Eu3Nd2Sb3 (P63/mcm)

The starting structure is that of Nd5Sb3 (P63/mcm), with the Nd on one of its sites replaced by Eu.

Method
VASP relaxed the atoms and the lattice in PBE+U, with PBE PAW potentials (Sb, Nd_3, Eu), a 520 eV cutoff, Gaussian smearing of 0.1 eV, U = 6 eV on Eu f and 3×3×4 k-points along the computed cell's own vectors. The spins are collinear and spin–orbit coupling is left out, so no moment has an orbital part. An atom's moment is the part within a sphere round it, so the atoms' moments needn't add up to the cell's. In a test, a search of spin orders like the one below ended with antiparallel spins for three in four known antiferromagnets, and with parallel ones for seven in eight ferromagnets.

Computing times, on virtual CPUs of a shared server
Method | k-points | Work | Runs | Total CPU time
PBE+U (VASP) | 3×3×4 | 1 cell of 16 atoms, relaxed | 5 | 18 h
A total includes any relaxation, mostly from another method's geometry, and further runs for band edges, spin states, other properties or references, whose cells and meshes can differ.

The 4f electrons of Nd are frozen in the core, as in Nd³⁺, so no computed moment includes theirs. By Hund's rules the free ion has 3.27 μB, from spin and orbit together, and a crystal's field can lower that. The PBE+U formation energy is against the pure elements, each relaxed by the same method, and has no fitted corrections. In a test on known compounds, such values lay typically 0.05 eV per atom from measured enthalpies, and over 0.18 in one case of ten. It doesn't show whether the crystal is stable against other compounds.

Structure
The crystal is hexagonal, P63/mcm (No. 193), with a = 9.440 Å, c = 6.889 Å. These and the sites are of the conventional cell, and the computed one has 16 atoms.

Element | Site | Position | Spin moment in PBE+U, without the 4f electrons of Nd (μB)
Sb | 6g | 0, 0.6075, 1/4 | −0.05
Nd | 4d | 1/3, 2/3, 0 | 0.25
Eu | 6g | 0, 0.2515, 1/4 | 6.82

Results
Net spin moment of the 16-atom cell, without the 4f electrons of Nd: PBE+U gives 46.83 μB
Formation energy: PBE+U gives −0.956 eV/atom
Volume: PBE+U gives 33.23 Å³ per atom

In PBE+U the state given has parallel spins, and no gap or one of under 0.1 eV. Its spins started with sizes of 7 μB on Eu. The crystal was first relaxed from a start with parallel spins, and two other patterns of signs were then tried at that geometry. The first state is the one given. The nearest other had antiparallel spins that don't cancel, with a net moment of 32.37 μB for this cell, and lay 28 meV per atom of Eu above it. An order that wasn't tried may lie lower. The relaxation kept the symmetry of the atoms and their starting spins. Any distortions of under 0.02 Å were then averaged out.